Relaxed structures: SnSe2

In SnSe2, a fraction x of the Se atoms was replaced by S. Every composition used one cell of 6 atoms with 4 of these sites, and the atoms and the lattice relaxed.

SnSe2 (I-42d), relaxed in LDA (Quantum ESPRESSO) (doubtful: it relaxed to a cell whose proportions differ from the given one's by over 8%):
{"group": "I-42d", "cell": {"a": 5.555, "c": 10.936}, "sites": [["Se", "8d", 0.2073, 0.75, 0.625], ["Sn", "4a", 0, 0, 0]]}

SnSe2 (I-42d), relaxed in r2SCAN+rVV10 (our DFT code):
{"group": "I-42d", "cell": {"a": 5.819, "c": 10.799}, "sites": [["Se", "8d", 0.2261, 0.75, 0.625], ["Sn", "4a", 0, 0, 0]]}

Sn2Se3S (C2), relaxed in r2SCAN (our DFT code):
{"group": "C2", "cell": {"a": 11.882, "b": 6.107, "c": 6.019, "beta": 119.53}, "sites": [["S", "2a", 0, 0.6369, 0], ["Se", "2b", 0, 0.129, 0.5], ["Se", "4c", 0.2481, 0.6195, 0.7385], ["Sn", "4c", 0.1241, 0.8725, 0.8768]]}

Sn2Se3S (C2), relaxed in PBEsol (our DFT code):
{"group": "C2", "cell": {"a": 11.979, "b": 5.838, "c": 5.749, "beta": 117.91}, "sites": [["S", "2a", 0, 0.6208, 0], ["Se", "2b", 0, 0.1502, 0.5], ["Se", "4c", 0.2461, 0.6161, 0.7169], ["Sn", "4c", 0.1241, 0.8734, 0.8762]]}

Sn2Se3S (C2), relaxed in r2SCAN+rVV10 (our DFT code) (doubtful: it relaxed to a cell whose proportions differ from the given one's by over 8%):
{"group": "C2", "cell": {"a": 12.04, "b": 5.804, "c": 5.754, "beta": 117.71}, "sites": [["S", "2a", 0, 0.6185, 0], ["Se", "2b", 0, 0.1466, 0.5], ["Se", "4c", 0.2491, 0.6206, 0.7224], ["Sn", "4c", 0.1237, 0.8719, 0.8769]]}

SnSeS (I212121), relaxed in r2SCAN+rVV10 (our DFT code) (doubtful: it relaxed to a cell whose proportions differ from the given one's by over 8%):
{"group": "I2_12_12_1", "cell": {"a": 5.701, "b": 5.806, "c": 10.477}, "sites": [["S", "4b", 0.25, 0.4966, 0], ["Se", "4a", 0.2206, 0, 0.25], ["Sn", "4c", 0, 0.25, 0.6227]]}

Sn2SeS3 (C2), relaxed in r2SCAN+rVV10 (our DFT code) (doubtful: it relaxed to a cell whose proportions differ from the given one's by over 8%):
{"group": "C2", "cell": {"a": 11.772, "b": 5.653, "c": 5.701, "beta": 117.87}, "sites": [["S", "2b", 0, 0.3881, 0.5], ["S", "4c", 0.2493, 0.3808, 0.2411], ["Se", "2a", 0, 0.8454, 0], ["Sn", "4c", 0.1261, 0.1275, 0.3781]]}

SnS2 (I-42d), relaxed in PBEsol (our DFT code):
{"group": "I-42d", "cell": {"a": 5.772, "c": 9.973}, "sites": [["S", "8d", 0.2441, 0.75, 0.625], ["Sn", "4a", 0, 0, 0]]}
